Relaxed structures: AuTe2I

Biaxial strain was applied to AuTe2I in the (001) plane. Positive strain is tensile. The atoms and the rest of the lattice relaxed, so that the only stress is the imposed one.

AuTe2I (Pmma), unstable to distortion according to a learned potential, relaxed in LAK (VASP):
{"group": "Pmma", "cell": {"a": 13.465, "b": 4.171, "c": 4.906}, "sites": [["Au", "2c", 0, 0, 0.5], ["I", "2e", 0.25, 0, 0.2651], ["Te", "4j", 0.0761, 0.5, 0.8013]]}

AuTe2I (Pmma), -1% biaxial strain in the (001) plane, relaxed in PBEsol (GPAW):
{"group": "Pmma", "cell": {"a": 12.269, "b": 4.039, "c": 4.781}, "sites": [["Au", "2c", 0, 0, 0.5], ["I", "2e", 0.25, 0, 0.259], ["Te", "4j", 0.0842, 0.5, 0.8041]]}

AuTe2I (Pmma), -1% biaxial strain in the (001) plane, relaxed in PBE (SIESTA):
{"group": "Pmma", "cell": {"a": 12.728, "b": 4.14, "c": 4.884}, "sites": [["Au", "2c", 0, 0, 0.5], ["I", "2e", 0.25, 0, 0.2699], ["Te", "4j", 0.0842, 0.5, 0.8075]]}

AuTe2I (Pmma), -2% biaxial strain in the (001) plane, relaxed in PBEsol (GPAW):
{"group": "Pmma", "cell": {"a": 12.145, "b": 3.998, "c": 4.834}, "sites": [["Au", "2c", 0, 0, 0.5], ["I", "2e", 0.25, 0, 0.2594], ["Te", "4j", 0.0849, 0.5, 0.805]]}

AuTe2I (Pmma), -2% biaxial strain in the (001) plane, relaxed in PBE (SIESTA):
{"group": "Pmma", "cell": {"a": 12.6, "b": 4.099, "c": 4.944}, "sites": [["Au", "2c", 0, 0, 0.5], ["I", "2e", 0.25, 0, 0.2705], ["Te", "4j", 0.0847, 0.5, 0.8082]]}

AuTe2I (Pmma), -3% biaxial strain in the (001) plane, relaxed in PBEsol (GPAW):
{"group": "Pmma", "cell": {"a": 12.021, "b": 3.957, "c": 4.89}, "sites": [["Au", "2c", 0, 0, 0.5], ["I", "2e", 0.25, 0, 0.2593], ["Te", "4j", 0.0855, 0.5, 0.8059]]}

AuTe2I (Pmma), -3% biaxial strain in the (001) plane, relaxed in LAK (VASP):
{"group": "Pmma", "cell": {"a": 13.061, "b": 4.046, "c": 5.044}, "sites": [["Au", "2c", 0, 0, 0.5], ["I", "2e", 0.25, 0, 0.2697], ["Te", "4j", 0.0777, 0.5, 0.8034]]}

AuTe2I (Pmma), -3% biaxial strain in the (001) plane, relaxed in PBE (SIESTA):
{"group": "Pmma", "cell": {"a": 12.471, "b": 4.057, "c": 4.998}, "sites": [["Au", "2c", 0, 0, 0.5], ["I", "2e", 0.25, 0, 0.2707], ["Te", "4j", 0.0852, 0.5, 0.8091]]}

AuTe2I (Pmma), -3% biaxial strain in the (001) plane, other dimensions held, relaxed in PBEsol (GPAW):
{"group": "Pmma", "cell": {"a": 12.021, "b": 3.957, "c": 4.73}, "sites": [["Au", "2c", 0, 0, 0.5], ["I", "2e", 0.25, 0, 0.2647], ["Te", "4j", 0.0877, 0.5, 0.8082]]}

AuTe2I (Pmma), -3% biaxial strain in the (001) plane, other dimensions held, relaxed in PBE (SIESTA):
{"group": "Pmma", "cell": {"a": 12.471, "b": 4.057, "c": 4.83}, "sites": [["Au", "2c", 0, 0, 0.5], ["I", "2e", 0.25, 0, 0.2747], ["Te", "4j", 0.0873, 0.5, 0.8115]]}
